Relaxed structures: Na2YScSe4

One point defect at a time was put into Na2YScSe4: Y-on-Na antisite (site 1 of 2); Sc vacancy; Y vacancy. The perfect cell has 32 atoms. Its lattice was held, and the atoms relaxed.

A neutral Y-on-Na antisite (site 1 of 2) in Na2YScSe4 (P2/m), 32-atom cell, relaxed in r2SCAN (our DFT code):
{"group": "C2/m", "cell": {"a": 13.967, "b": 16.13, "c": 8.329, "beta": 123.99}, "sites": [["Na", "2b", 0, 0.5, 0], ["Na", "4g", 0, 0.2546, 0], ["Na", "8j", 0.246, 0.3733, 0.0002], ["Sc", "2c", 0, 0, 0.5], ["Sc", "2d", 0, 0.5, 0.5], ["Sc", "4h", 0, 0.2499, 0.5], ["Se", "4i", 0.2369, 0, 0.7259], ["Se", "4i", 0.2481, 0.5, 0.7454], ["Se", "8j", 0.0017, 0.1225, 0.2628], ["Se", "8j", 0.0046, 0.3755, 0.2792], ["Se", "8j", 0.237, 0.2493, 0.7286], ["Y", "2a", 0, 0, 0], ["Y", "8j", 0.2496, 0.3743, 0.5005]]}

A neutral Y-on-Na antisite (site 1 of 2) in Na2YScSe4 (P2/m), 32-atom cell, relaxed in PBEsol (GPAW):
{"group": "C2/m", "cell": {"a": 13.804, "b": 15.948, "c": 8.277, "beta": 123.76}, "sites": [["Na", "2b", 0, 0.5, 0], ["Na", "4g", 0, 0.2547, 0], ["Na", "8j", 0.2457, 0.3734, 0.9999], ["Sc", "2c", 0, 0, 0.5], ["Sc", "2d", 0, 0.5, 0.5], ["Sc", "4h", 0, 0.2491, 0.5], ["Se", "4i", 0.2364, 0, 0.725], ["Se", "4i", 0.2477, 0.5, 0.7455], ["Se", "8j", 0.0014, 0.1224, 0.2629], ["Se", "8j", 0.005, 0.3753, 0.2807], ["Se", "8j", 0.2367, 0.2491, 0.7281], ["Y", "2a", 0, 0, 0], ["Y", "8j", 0.2499, 0.1255, 0.4984]]}

A neutral Y-on-Na antisite (site 1 of 2) in Na2YScSe4 (P2/m), 32-atom cell, relaxed in r2SCAN+D3(BJ) (our DFT code):
{"group": "C2/m", "cell": {"a": 13.879, "b": 16.028, "c": 8.246, "beta": 124.13}, "sites": [["Na", "2b", 0, 0.5, 0], ["Na", "4g", 0, 0.2546, 0], ["Na", "8j", 0.2462, 0.3734, 0.0002], ["Sc", "2c", 0, 0, 0.5], ["Sc", "2d", 0, 0.5, 0.5], ["Sc", "4h", 0, 0.25, 0.5], ["Se", "4i", 0.2379, 0, 0.7291], ["Se", "4i", 0.2477, 0.5, 0.7461], ["Se", "8j", 0.0011, 0.123, 0.2619], ["Se", "8j", 0.0036, 0.3755, 0.2765], ["Se", "8j", 0.2381, 0.2495, 0.7315], ["Y", "2a", 0, 0, 0], ["Y", "8j", 0.2493, 0.3743, 0.4996]]}

A neutral Sc vacancy in Na2YScSe4 (P2/m), 32-atom cell, spin-polarized, relaxed in r2SCAN (our DFT code):
{"group": "C2/m", "cell": {"a": 13.967, "b": 16.13, "c": 8.329, "beta": 123.99}, "sites": [["Na", "2a", 0, 0, 0], ["Na", "2b", 0, 0.5, 0], ["Na", "4g", 0, 0.2555, 0], ["Na", "8j", 0.2466, 0.1233, 0.9931], ["Sc", "2d", 0, 0.5, 0.5], ["Sc", "4h", 0, 0.2507, 0.5], ["Se", "4i", 0.2376, 0.5, 0.728], ["Se", "4i", 0.2483, 0, 0.7367], ["Se", "8j", 0.0033, 0.3767, 0.2778], ["Se", "8j", 0.0053, 0.1338, 0.2754], ["Se", "8j", 0.2381, 0.2518, 0.7295], ["Y", "8j", 0.2481, 0.124, 0.5029]]}

A neutral Sc vacancy in Na2YScSe4 (P2/m), 32-atom cell, spin-polarized, relaxed in PBEsol (GPAW) (doubtful):
{"group": "C2/m", "cell": {"a": 13.804, "b": 15.948, "c": 8.277, "beta": 123.76}, "sites": [["Na", "2a", 0, 0, 0], ["Na", "2b", 0, 0.5, 0], ["Na", "4g", 0, 0.254, 0], ["Na", "8j", 0.246, 0.1234, 0.9921], ["Sc", "2d", 0, 0.5, 0.5], ["Sc", "4h", 0, 0.25, 0.5], ["Se", "4i", 0.2365, 0.5, 0.7268], ["Se", "4i", 0.2485, 0, 0.7365], ["Se", "8j", 0.0034, 0.3769, 0.2787], ["Se", "8j", 0.0054, 0.1343, 0.2748], ["Se", "8j", 0.2371, 0.2524, 0.7286], ["Y", "8j", 0.2468, 0.124, 0.5028]]}

A neutral Sc vacancy in Na2YScSe4 (P2/m), 32-atom cell, spin-polarized, relaxed in r2SCAN+D3(BJ) (our DFT code):
{"group": "C2/m", "cell": {"a": 13.879, "b": 16.028, "c": 8.246, "beta": 124.13}, "sites": [["Na", "2a", 0, 0, 0], ["Na", "2b", 0, 0.5, 0], ["Na", "4g", 0, 0.2547, 0], ["Na", "8j", 0.2467, 0.1232, 0.9932], ["Sc", "2d", 0, 0.5, 0.5], ["Sc", "4h", 0, 0.2505, 0.5], ["Se", "4i", 0.2384, 0.5, 0.7304], ["Se", "4i", 0.2473, 0, 0.7376], ["Se", "8j", 0.0024, 0.3766, 0.2753], ["Se", "8j", 0.0044, 0.1324, 0.2751], ["Se", "8j", 0.2391, 0.252, 0.7323], ["Y", "8j", 0.2482, 0.1239, 0.5032]]}

A neutral Y vacancy in Na2YScSe4 (P2/m), 32-atom cell, spin-polarized, relaxed in r2SCAN (our DFT code):
{"group": "C2/m", "cell": {"a": 13.967, "b": 16.13, "c": 8.329, "beta": 123.99}, "sites": [["Na", "2a", 0, 0, 0], ["Na", "2b", 0, 0.5, 0], ["Na", "4g", 0, 0.2505, 0], ["Na", "8j", 0.2429, 0.3778, 0.9874], ["Sc", "8j", 0.2472, 0.3745, 0.4919], ["Se", "4i", 0.239, 0.5, 0.7004], ["Se", "4i", 0.2449, 0, 0.7287], ["Se", "8j", 0.0128, 0.1251, 0.2713], ["Se", "8j", 0.0184, 0.3767, 0.279], ["Se", "8j", 0.246, 0.2511, 0.725], ["Y", "2c", 0, 0, 0.5], ["Y", "4h", 0, 0.2538, 0.5]]}

A neutral Y vacancy in Na2YScSe4 (P2/m), 32-atom cell, spin-polarized, relaxed in PBEsol (GPAW) (doubtful):
{"group": "C2/m", "cell": {"a": 13.804, "b": 15.948, "c": 8.277, "beta": 123.76}, "sites": [["Na", "2a", 0, 0, 0], ["Na", "2b", 0, 0.5, 0], ["Na", "4g", 0, 0.2526, 0], ["Na", "8j", 0.2433, 0.378, 0.9869], ["Sc", "8j", 0.2487, 0.3758, 0.4981], ["Se", "4i", 0.2425, 0.5, 0.7067], ["Se", "4i", 0.2446, 0, 0.7255], ["Se", "8j", 0.0119, 0.1258, 0.2719], ["Se", "8j", 0.0186, 0.3779, 0.2812], ["Se", "8j", 0.2461, 0.2501, 0.723], ["Y", "2c", 0, 0, 0.5], ["Y", "4h", 0, 0.2543, 0.5]]}

A neutral Y vacancy in Na2YScSe4 (P2/m), 32-atom cell, spin-polarized, relaxed in r2SCAN+D3(BJ) (our DFT code):
{"group": "C2/m", "cell": {"a": 13.879, "b": 16.028, "c": 8.246, "beta": 124.13}, "sites": [["Na", "2a", 0, 0, 0], ["Na", "2b", 0, 0.5, 0], ["Na", "4g", 0, 0.2517, 0], ["Na", "8j", 0.2433, 0.3777, 0.9882], ["Sc", "8j", 0.2475, 0.3746, 0.4931], ["Se", "4i", 0.2378, 0.5, 0.7023], ["Se", "4i", 0.2457, 0, 0.7302], ["Se", "8j", 0.0118, 0.1252, 0.2684], ["Se", "8j", 0.0174, 0.3779, 0.2785], ["Se", "8j", 0.247, 0.2508, 0.7275], ["Y", "2c", 0, 0, 0.5], ["Y", "4h", 0, 0.2538, 0.5]]}
